Orthorhombic Mn2Fe2Pd5PtNi6 from first principles

This crystal was modelled from MnFePt3Ni3 (Pmmm; itself made from Ni3Fe by substitution) by replacing 83.3% of the Pt by Pd in an ordered pattern.

Method
VASP relaxed the cell in PBEsol, with PBE PAW potentials (Mn_pv, Fe, Ni, Pd, Pt), a 500 eV cutoff, Gaussian smearing of 0.1 eV. That geometry also served for SOGGA11 (VASP). A copy was also relaxed with the machine-learned potential PET-OMat-S.

Computing times, on virtual CPUs of a shared Intel Xeon server
Method | k-points | One run
PBEsol (VASP) | 6×6×6 | 5.2 min on 16 CPUs
SOGGA11 (VASP) | 6×6×6 | 6 min on 8 CPUs
PET-OMat-S | n/a | under 1 s on 1 CPU
One run is the wall time to compute the 16-atom cell from scratch, at fixed geometry with those k-points, plus any analysis of its bands, orbitals and charges, which differs between methods.

The formation energy's elemental references include antiferromagnetic fcc Mn. SOGGA11 is a GGA of the Minnesota family, which keeps the gradient expansion to second order and was otherwise fitted to molecules. The density of states is a broadened average over interpolated bands, and can be 20% or more from the value at the Fermi level itself. The spins were started parallel, and another order may lie lower.

Structure
Orthorhombic, Fmmm (No. 69), with a = 7.295 Å, b = 7.391 Å, c = 14.867 Å
Mn 8e (1/4, 1/4, 0)
Fe 8f (1/4, 1/4, 1/4)
Ni 16n (0.249, 0, 0.1328), 8i (0, 0, 0.2506)
Pd 16m (0, 0.251, 0.1315), 4b (0, 0, 1/2)
Pt 4a (0, 0, 0)

Properties
Formation energy (eV/atom): PBEsol gives −0.111, PET-OMat-S gives −0.141
Spin moment per atom (μB): PBEsol gives 1.17, SOGGA11 gives 1.16
Volume per atom (Å³): PBEsol gives 12.52, PET-OMat-S gives 13.12
Bulk modulus (GPa): PET-OMat-S gives 166
Density of states within 0.4 eV of E_F (states/eV per atom): PBEsol gives 0.77, SOGGA11 gives 0.85

It has no band gap in PBEsol, and the states at the Fermi level are mainly Ni d and Pd d.

Stability
At 0 K, PET-OMat-S finds no imaginary vibration in a supercell of 64 atoms.